Relaxed structures: Hf4Zr3C7

One point defect at a time was put into Hf4Zr3C7: C vacancy (site 1 of 7); C vacancy (site 5 of 7); Hf vacancy (site 2 of 4). The perfect cell has 42 atoms. Its lattice was held, and the atoms relaxed.

Hf4Zr3C7 (R3m), relaxed in r2SCAN:
{"group": "R3m", "cell": {"a": 3.303, "c": 56.645}, "sites": [["C", "3a", 0, 0, 0.0707], ["C", "3a", 0, 0, 0.2144], ["C", "3a", 0, 0, 0.357], ["C", "3a", 0, 0, 0.4994], ["C", "3a", 0, 0, 0.6432], ["C", "3a", 0, 0, 0.7858], ["C", "3a", 0, 0, 0.9295], ["Hf", "3a", 0, 0, 0.0001], ["Hf", "3a", 0, 0, 0.1426], ["Hf", "3a", 0, 0, 0.2862], ["Hf", "3a", 0, 0, 0.7139], ["Zr", "3a", 0, 0, 0.4283], ["Zr", "3a", 0, 0, 0.5719], ["Zr", "3a", 0, 0, 0.857]]}

Hf4Zr3C7 (R3m), relaxed in PBEsol:
{"group": "R3m", "cell": {"a": 3.277, "c": 56.172}, "sites": [["C", "3a", 0, 0, 0.0706], ["C", "3a", 0, 0, 0.2142], ["C", "3a", 0, 0, 0.3568], ["C", "3a", 0, 0, 0.5005], ["C", "3a", 0, 0, 0.643], ["C", "3a", 0, 0, 0.7856], ["C", "3a", 0, 0, 0.9292], ["Hf", "3a", 0, 0, 0.2861], ["Hf", "3a", 0, 0, 0.7138], ["Hf", "3a", 0, 0, 0.8573], ["Hf", "3a", 0, 0, 0.9999], ["Zr", "3a", 0, 0, 0.143], ["Zr", "3a", 0, 0, 0.4281], ["Zr", "3a", 0, 0, 0.5717]]}

A neutral C vacancy (site 1 of 7) in Hf4Zr3C7 (R3m), 42-atom cell, relaxed in r2SCAN:
41
Lattice="-4.9543 -2.8604 0 0 -5.7207 0 1.6514 0.9535 18.8818" pbc="T T T"
Hf -3.384 -5.768 0.067
Hf -4.873 -2.907 0.066
Hf -1.651 -2.767 0.066
C -3.305 -3.813 1.308
C 0.003 -3.812 1.308
C -1.652 -0.956 1.308
Hf -1.651 -4.767 2.688
Hf -3.303 -1.907 2.735
Hf 0 -1.907 2.735
C -3.305 -5.722 3.995
C -1.652 -2.857 3.995
C 0.002 -0.002 3.995
Zr -1.651 -6.672 5.399
Zr -3.301 -3.815 5.399
Zr -0.002 -3.815 5.4
C -1.651 -4.767 6.744
C -3.303 -1.907 6.748
C 0 -1.907 6.748
Hf -3.303 -5.721 8.08
Hf -1.652 -2.859 8.08
Hf 0.001 -0.001 8.08
C -3.303 -3.814 9.408
C 0 -3.814 9.412
C -1.651 -0.953 9.408
Zr -3.305 -7.627 10.761
Zr -1.65 -4.766 10.76
Zr 0 -1.909 10.761
C -3.302 -5.72 12.156
C -1.653 -2.858 12.156
C 0.001 -0.003 12.156
Zr -3.303 -3.814 13.454
Zr 0 -3.814 13.498
Zr -1.652 -0.953 13.454
C -1.655 -4.769 14.918
C -3.299 -1.909 14.919
C 0 -1.903 14.919
Hf -3.223 -5.675 16.152
Hf -1.73 -2.815 16.152
Hf 0 -0.091 16.152
C -3.303 -3.814 17.552
C -1.651 -0.953 17.552

A neutral C vacancy (site 1 of 7) in Hf4Zr3C7 (R3m), 42-atom cell, relaxed in PBEsol:
41
Lattice="-4.9151 -2.8378 0 0 -5.6755 0 1.6384 0.9459 18.7241" pbc="T T T"
Hf -3.35 -5.718 0.061
Hf -4.842 -2.88 0.06
Hf -1.638 -2.753 0.06
C -3.282 -3.781 1.303
C 0.005 -3.781 1.303
C -1.639 -0.951 1.303
Hf -1.638 -4.729 2.665
Hf -3.277 -1.892 2.706
Hf 0 -1.892 2.706
C -3.278 -5.676 3.97
C -1.639 -2.835 3.97
C 0.002 -0.002 3.97
Zr -1.638 -6.619 5.35
Zr -3.275 -3.785 5.35
Zr -0.002 -3.785 5.351
C -1.638 -4.73 6.69
C -3.277 -1.892 6.693
C 0 -1.892 6.693
Hf -3.277 -5.676 8.013
Hf -1.638 -2.838 8.013
Hf 0 0 8.013
C -3.277 -3.784 9.33
C 0 -3.784 9.333
C -1.638 -0.946 9.33
Zr -3.279 -7.566 10.676
Zr -1.637 -4.729 10.675
Zr 0 -1.894 10.676
C -3.276 -5.675 12.048
C -1.64 -2.836 12.049
C 0.001 -0.002 12.049
Zr -3.277 -3.784 13.348
Zr -1.639 -0.946 13.348
Zr 0 -3.784 13.386
C -1.644 -4.733 14.784
C -3.271 -1.895 14.784
C 0 -1.885 14.784
Hf -3.205 -5.634 16.019
Hf -1.71 -2.797 16.02
Hf 0 -0.082 16.02
C -3.277 -3.783 17.404
C -1.638 -0.946 17.404

A neutral C vacancy (site 5 of 7) in Hf4Zr3C7 (R3m), 42-atom cell, relaxed in r2SCAN:
41
Lattice="-4.9543 -2.8604 0 0 -5.7207 0 1.6514 0.9535 18.8818" pbc="T T T"
C -1.653 -6.673 1.349
C -3.302 -3.813 1.349
C 0.001 -3.816 1.349
Hf -1.652 -4.767 2.623
Hf -3.303 -1.907 2.623
Hf 0 -1.907 2.662
C -3.295 -5.725 4.034
C 0 -5.711 4.034
C -1.66 -2.865 4.034
Zr -1.727 -6.631 5.314
Zr 0 -3.901 5.314
Zr -3.227 -3.77 5.313
C -1.651 -4.768 6.746
C -3.303 -1.907 6.746
Hf -3.224 -5.767 8.139
Hf 0 -5.629 8.139
Hf -1.731 -2.906 8.14
C -1.656 -6.672 9.376
C -3.299 -3.811 9.377
C 0 -3.819 9.376
Zr -1.651 -4.767 10.839
Zr -3.303 -1.907 10.839
Zr 0 -1.907 10.794
C -3.301 -5.723 12.139
C -0.001 -5.718 12.139
C -1.652 -2.861 12.139
Zr -3.305 -3.815 13.533
Zr 0 -3.812 13.532
Zr -1.65 -0.954 13.532
C -1.652 -4.767 14.888
C -3.303 -1.907 14.888
C 0 -1.907 14.884
Hf -3.302 -5.722 16.214
Hf 0 -5.72 16.214
Hf -1.651 -2.86 16.214
C -3.303 -3.814 17.557
C 0 -3.814 17.553
C -1.651 -0.954 17.553
Hf -1.653 -4.766 18.868
Hf -3.303 -1.909 18.868
Hf 0.002 -1.906 18.867

A neutral C vacancy (site 5 of 7) in Hf4Zr3C7 (R3m), 42-atom cell, relaxed in PBEsol:
41
Lattice="-4.9151 -2.8378 0 0 -5.6755 0 1.6384 0.9459 18.7241" pbc="T T T"
C -1.639 -6.62 1.334
C -3.277 -3.784 1.334
C 0.001 -3.785 1.334
Hf -1.639 -4.73 2.609
Hf -3.277 -1.892 2.609
Hf 0 -1.892 2.644
C -3.267 -5.681 4
C 0 -5.664 4
C -1.649 -2.844 3.999
Zr -1.707 -6.582 5.276
Zr 0 -3.863 5.276
Zr -3.208 -3.744 5.275
C -1.638 -4.73 6.689
C -3.277 -1.892 6.689
Hf -3.205 -5.717 8.068
Hf 0 -5.593 8.068
Hf -1.71 -2.879 8.069
C -1.645 -6.618 9.306
C -3.27 -3.78 9.306
C 0 -3.791 9.306
Zr -1.638 -4.729 10.741
Zr -3.276 -1.892 10.741
Zr 0 -1.892 10.703
C -3.275 -5.677 12.041
C -0.001 -5.674 12.041
C -1.639 -2.838 12.042
Zr -3.278 -3.785 13.414
Zr 0 -3.782 13.413
Zr -1.636 -0.947 13.413
C -1.638 -4.729 14.76
C -3.277 -1.892 14.76
C 0 -1.892 14.757
Hf -3.277 -5.676 16.077
Hf -1.638 -2.838 16.077
Hf 0 0 16.077
C -3.277 -3.784 17.406
C 0 -3.784 17.403
C -1.638 -0.946 17.403
Hf -1.64 -4.729 18.714
Hf -3.277 -1.894 18.714
Hf 0.002 -1.891 18.713

A neutral Hf vacancy (site 2 of 4) in Hf4Zr3C7 (R3m), 42-atom cell, relaxed in r2SCAN:
41
Lattice="-4.9543 -2.8604 0 0 -5.7207 0 1.6514 0.9535 18.8818" pbc="T T T"
C -1.651 -0.953 1.295
C -3.303 -3.814 1.358
C 0 -3.814 1.358
Hf -1.652 -4.745 2.663
Hf -3.321 -1.918 2.663
Hf 0.019 -1.918 2.663
C -3.302 -5.721 3.997
C -1.651 -2.86 3.997
C -0.001 0 3.998
Zr -3.303 -3.814 5.381
Zr 0 -3.814 5.381
Zr -1.651 -0.953 5.363
C -1.653 -4.765 6.747
C -3.303 -1.907 6.747
C 0.002 -1.909 6.747
Hf -3.302 -5.721 8.078
Hf -1.651 -2.86 8.078
Hf -0.001 0 8.09
C -3.302 -3.814 9.415
C 0 -3.813 9.415
C -1.652 -0.954 9.413
Zr -1.668 -4.758 10.794
Zr -3.288 -1.898 10.794
Zr 0 -1.926 10.794
C -3.303 -5.721 12.13
C -1.651 -2.86 12.13
C 0 0 12.192
Zr -3.325 -3.801 13.558
Zr 0 -3.84 13.558
Zr -1.63 -0.941 13.557
C -1.763 -4.702 14.831
C 0 -2.037 14.831
C -3.191 -1.842 14.831
Hf -3.303 -5.721 16.217
Hf -1.651 -2.86 16.217
C -3.2 -3.873 17.609
C 0 -3.695 17.609
C -1.754 -1.013 17.608
Hf -1.623 -4.783 18.841
Hf 0 -1.874 18.841
Hf 1.624 0.937 18.841

A neutral Hf vacancy (site 2 of 4) in Hf4Zr3C7 (R3m), 42-atom cell, relaxed in PBEsol:
41
Lattice="-4.9151 -2.8378 0 0 -5.6755 0 1.6384 0.9459 18.7241" pbc="T T T"
C -3.277 -3.784 1.337
C 0 -3.784 1.337
C -1.638 -0.946 1.285
Hf -1.639 -4.711 2.646
Hf -3.292 -1.901 2.646
Hf 0.016 -1.901 2.646
C -3.276 -5.676 3.966
C -1.638 -2.837 3.966
C -0.001 0 3.967
Zr -3.277 -3.784 5.337
Zr 0 -3.784 5.337
Zr -1.638 -0.946 5.323
C -1.639 -4.728 6.691
C -3.277 -1.892 6.691
C 0.001 -1.893 6.691
Hf -3.276 -5.676 8.011
Hf -1.638 -2.837 8.011
Hf -0.001 0 8.021
C -3.276 -3.784 9.341
C 0 -3.783 9.341
C -1.639 -0.946 9.34
Zr -1.652 -4.721 10.701
Zr -3.264 -1.884 10.701
Zr 0 -1.908 10.701
C -3.276 -5.675 12.037
C -1.638 -2.837 12.037
C 0 0 12.09
Zr -3.297 -3.773 13.435
Zr 0 -3.807 13.435
Zr -1.619 -0.935 13.434
C -1.736 -4.673 14.712
C 0 -2.005 14.712
C -3.179 -1.835 14.713
Hf -3.277 -5.676 16.079
Hf -1.638 -2.838 16.079
C -3.187 -3.836 17.449
C 0 -3.68 17.449
C -1.728 -0.998 17.448
Hf -1.613 -4.744 18.69
Hf 0 -1.863 18.69
Hf 1.614 0.932 18.69
